Relaxed structures: Nb2B3

In Nb2B3, every B atom was replaced by C, Al, P or Ga. Each began in the structure of Nb2B3, and the atoms and the lattice relaxed within its symmetry.

Nb2B3 (Cmcm), relaxed in r2SCAN (VASP):
{"group": "Cmcm", "cell": {"a": 3.307, "b": 19.495, "c": 3.126}, "sites": [["B", "4c", 0, 0.3349, 0.25], ["B", "4c", 0, 0.3844, 0.75], ["B", "4c", 0, 0.4771, 0.75], ["Nb", "4c", 0, 0.0689, 0.75], ["Nb", "4c", 0, 0.2024, 0.25]]}

Nb2C3 (Cmcm), unstable to distortion according to a learned potential, relaxed in PBEsol (VASP):
{"group": "Cmcm", "cell": {"a": 2.892, "b": 17.884, "c": 3.818}, "sites": [["C", "4c", 0, 0.3175, 0.75], ["C", "4c", 0, 0.3996, 0.25], ["C", "4c", 0, 0.4761, 0.25], ["Nb", "4c", 0, 0.0741, 0.25], ["Nb", "4c", 0, 0.1954, 0.75]]}

Nb2Al3 (Cmcm), unstable to distortion according to a learned potential, relaxed in r2SCAN (VASP):
{"group": "Cmcm", "cell": {"a": 2.867, "b": 25.807, "c": 4.426}, "sites": [["Al", "4c", 0, 0.3243, 0.25], ["Al", "4c", 0, 0.3778, 0.75], ["Al", "4c", 0, 0.4757, 0.75], ["Nb", "4c", 0, 0.0759, 0.75], ["Nb", "4c", 0, 0.2183, 0.25]]}

Nb2Al3 (Cmcm), unstable to distortion according to a learned potential, relaxed in PBEsol (VASP):
{"group": "Cmcm", "cell": {"a": 2.85, "b": 25.763, "c": 4.415}, "sites": [["Al", "4c", 0, 0.3241, 0.75], ["Al", "4c", 0, 0.3776, 0.25], ["Al", "4c", 0, 0.4756, 0.25], ["Nb", "4c", 0, 0.0757, 0.25], ["Nb", "4c", 0, 0.2186, 0.75]]}

Nb2P3 (Cmcm), relaxed in PBEsol (VASP):
{"group": "Cmcm", "cell": {"a": 3.157, "b": 23.927, "c": 4.147}, "sites": [["Nb", "4c", 0, 0.1082, 0.75], ["Nb", "4c", 0, 0.2039, 0.25], ["P", "4c", 0, 0.3085, 0.25], ["P", "4c", 0, 0.3809, 0.75], ["P", "4c", 0, 0.4776, 0.25]]}

Nb2C3 (Cmcm), held on the lattice of Nb2B3, relaxed in r2SCAN (VASP):
{"group": "Cmcm", "cell": {"a": 3.307, "b": 19.494, "c": 3.126}, "sites": [["C", "4c", 0, 0.2988, 0.25], ["C", "4c", 0, 0.4101, 0.75], ["C", "4c", 0, 0.4834, 0.75], ["Nb", "4c", 0, 0.0648, 0.75], ["Nb", "4c", 0, 0.1948, 0.25]]}

Nb2C3 (Cmcm), held on the lattice of Nb2B3, relaxed in PBEsol (VASP):
{"group": "Cmcm", "cell": {"a": 3.28, "b": 19.419, "c": 3.115}, "sites": [["C", "4c", 0, 0.2999, 0.25], ["C", "4c", 0, 0.4091, 0.75], ["C", "4c", 0, 0.4834, 0.75], ["Nb", "4c", 0, 0.0652, 0.75], ["Nb", "4c", 0, 0.1946, 0.25]]}
